Relaxed structures: MoCu

In MoCu, every Cu atom was replaced by Ni, Rh or Ag. Each began in the structure of MoCu, and the atoms and the lattice relaxed within its symmetry.

MoRh (R-3m), relaxed in PBEsol:
{"group": "R-3m", "cell": {"a": 2.721, "c": 13.429}, "sites": [["Mo", "3b", 0, 0, 0.5], ["Rh", "3a", 0, 0, 0]]}

MoNi (R-3m), held on the lattice of MoCu, spin-polarized, relaxed in PBEsol:
{"group": "R-3m", "cell": {"a": 2.641, "c": 13.535}, "sites": [["Mo", "3b", 0, 0, 0.5], ["Ni", "3a", 0, 0, 0]]}
